Relaxed structures: W3MoS8

In W3MoS8, every W atom was replaced by Ti or Nb. Each began in the structure of W3MoS8, and the atoms and the lattice relaxed within its symmetry.

W3MoS8 (P-6m2), relaxed in vdW-DF-cx (SIESTA):
{"group": "P-6m2", "cell": {"a": 3.163, "c": 24.466}, "sites": [["Mo", "1b", 0, 0, 0.5], ["S", "2g", 0, 0, 0.1852], ["S", "2g", 0, 0, 0.3148], ["S", "2h", "1/3", "2/3", 0.0648], ["S", "2h", "1/3", "2/3", 0.4355], ["W", "1a", 0, 0, 0], ["W", "2h", "1/3", "2/3", 0.25]]}

Ti3MoS8 (P-6m2), relaxed in vdW-DF-cx (SIESTA):
{"group": "P-6m2", "cell": {"a": 3.279, "c": 23.725}, "sites": [["Mo", "1b", 0, 0, 0.5], ["S", "2g", 0, 0, 0.1857], ["S", "2g", 0, 0, 0.314], ["S", "2h", "1/3", "2/3", 0.0641], ["S", "2h", "1/3", "2/3", 0.4353], ["Ti", "1a", 0, 0, 0], ["Ti", "2h", "1/3", "2/3", 0.2496]]}

Nb3MoS8 (P-6m2), spin-polarized, relaxed in PBE+D3(BJ) (VASP):
{"group": "P-6m2", "cell": {"a": 3.263, "c": 23.914}, "sites": [["Mo", "1b", 0, 0, 0.5], ["Nb", "1a", 0, 0, 0], ["Nb", "2h", "1/3", "2/3", 0.2502], ["S", "2g", 0, 0, 0.1844], ["S", "2g", 0, 0, 0.3163], ["S", "2h", "1/3", "2/3", 0.066], ["S", "2h", "1/3", "2/3", 0.4362]]}

Nb3MoS8 (P-6m2), spin-polarized, relaxed in vdW-DF-cx (SIESTA):
{"group": "P-6m2", "cell": {"a": 3.277, "c": 24.281}, "sites": [["Mo", "1b", 0, 0, 0.5], ["Nb", "1a", 0, 0, 0], ["Nb", "2h", "1/3", "2/3", 0.2506], ["S", "2g", 0, 0, 0.1853], ["S", "2g", 0, 0, 0.3161], ["S", "2h", "1/3", "2/3", 0.0654], ["S", "2h", "1/3", "2/3", 0.4367]]}

Ti3MoS8 (P-6m2), held on the lattice of W3MoS8, relaxed in PBE+D3(BJ) (VASP):
{"group": "P-6m2", "cell": {"a": 3.152, "c": 24.228}, "sites": [["Mo", "1b", 0, 0, 0.5], ["S", "2g", 0, 0, 0.1864], ["S", "2g", 0, 0, 0.3141], ["S", "2h", "1/3", "2/3", 0.0638], ["S", "2h", "1/3", "2/3", 0.4355], ["Ti", "1a", 0, 0, 0], ["Ti", "2h", "1/3", "2/3", 0.2501]]}

Ti3MoS8 (P-6m2), held on the lattice of W3MoS8, relaxed in vdW-DF-cx (SIESTA):
{"group": "P-6m2", "cell": {"a": 3.163, "c": 24.476}, "sites": [["Mo", "1b", 0, 0, 0.5], ["S", "2g", 0, 0, 0.1871], ["S", "2g", 0, 0, 0.3143], ["S", "2h", "1/3", "2/3", 0.0636], ["S", "2h", "1/3", "2/3", 0.4356], ["Ti", "1a", 0, 0, 0], ["Ti", "2h", "1/3", "2/3", 0.2506]]}
